Relaxed structures: Ag2In3

Films of Ag2In3 with (100) faces were cut to different thicknesses. Each has the bulk's composition, and bare surfaces. Indices refer to the conventional cell of the ordered crystal (C2/m). On the hexagonal axes of the simpler crystal in which Ag and In aren't told apart, (100) is of the type {10-10}. The in-plane lattice was held at the bulk's, and all atoms relaxed.

Ag2In3 (C2/m), relaxed in r2SCAN:
{"group": "C2/m", "cell": {"a": 10.506, "b": 3.261, "c": 7.19, "beta": 118.61}, "sites": [["Ag", "4i", 0.112, 0.5, 0.3965], ["In", "2a", 0, 0, 0], ["In", "4i", 0.1762, 0, 0.7684]]}

Ag2In3 (C2/m), relaxed in PBEsol:
{"group": "C2/m", "cell": {"a": 10.426, "b": 3.183, "c": 7.311, "beta": 120.12}, "sites": [["Ag", "4i", 0.1139, 0.5, 0.3925], ["In", "2a", 0, 0, 0], ["In", "4i", 0.1717, 0, 0.7629]]}

The (100) surface of Ag2In3 (C2/m), 4.5 Å film, relaxed in r2SCAN:
5
Lattice="7.1863 0 0 0 3.2626 0 0 0 16.2321" pbc="T T F"
In 0.238 1.631 6.407
Ag 2.505 0 7.279
In 4.758 1.631 8.116
Ag 7.011 0 8.953
In 2.092 1.631 9.825

The (100) surface of Ag2In3 (C2/m), 4.5 Å film, relaxed in PBEsol:
5
Lattice="7.3181 0 0 0 3.1808 0 0 0 16.2321" pbc="T T F"
In 0.309 1.59 6.458
Ag 2.6 0 7.282
In 4.845 1.59 8.116
Ag 7.09 0 8.95
In 2.063 1.59 9.774

The (100) surface of Ag2In3 (C2/m), 9.0 Å film, relaxed in r2SCAN:
10
Lattice="7.1863 0 0 0 3.2626 0 0 0 20.7195" pbc="T T F"
In 1.04 1.631 6.496
In 5.372 1.631 7.436
Ag 3.033 0 7.857
Ag 0.132 0 9.114
In 2.253 1.631 10.197
In 4.834 0 10.522
Ag 6.955 1.631 11.606
Ag 4.054 1.631 12.862
In 1.715 0 13.284
In 6.047 0 14.223

The (100) surface of Ag2In3 (C2/m), 9.0 Å film, relaxed in PBEsol:
10
Lattice="7.3181 0 0 0 3.1808 0 0 0 20.7195" pbc="T T F"
In 1.238 1.59 6.676
In 5.652 1.59 7.435
Ag 3.331 0 7.914
Ag 0.118 0 9.171
In 2.299 1.59 10.16
In 4.919 0 10.56
Ag 7.1 1.59 11.549
Ag 3.886 1.59 12.805
In 1.565 0 13.284
In 5.979 0 14.044

The (100) surface of Ag2In3 (C2/m), 13.5 Å film, relaxed in r2SCAN:
15
Lattice="7.1863 0 0 0 3.2626 0 0 0 25.2069" pbc="T T F"
In 0.986 1.631 6.493
Ag 3.195 0 7.169
In 5.459 1.631 7.567
Ag 0.127 0 9.257
In 2.514 1.631 9.611
In 4.905 0 10.812
Ag 0.028 1.631 11.729
In 2.329 0 12.603
Ag 4.631 1.631 13.478
In 6.94 0 14.394
In 2.144 1.631 15.596
Ag 4.531 0 15.95
In 6.386 1.631 17.64
Ag 1.464 0 18.038
In 3.673 1.631 18.714

The (100) surface of Ag2In3 (C2/m), 13.5 Å film, relaxed in PBEsol:
15
Lattice="7.3181 0 0 0 3.1808 0 0 0 25.2069" pbc="T T F"
In 1.039 1.59 6.654
Ag 3.293 0 7.338
In 5.587 1.59 7.618
Ag 0.049 0 9.337
In 2.445 1.59 9.699
In 4.965 0 10.847
Ag 0.014 1.59 11.769
In 2.372 0 12.603
Ag 4.731 1.59 13.438
In 7.098 0 14.36
In 2.299 1.59 15.508
Ag 4.695 0 15.87
In 6.475 1.59 17.589
Ag 1.451 0 17.869
In 3.705 1.59 18.553
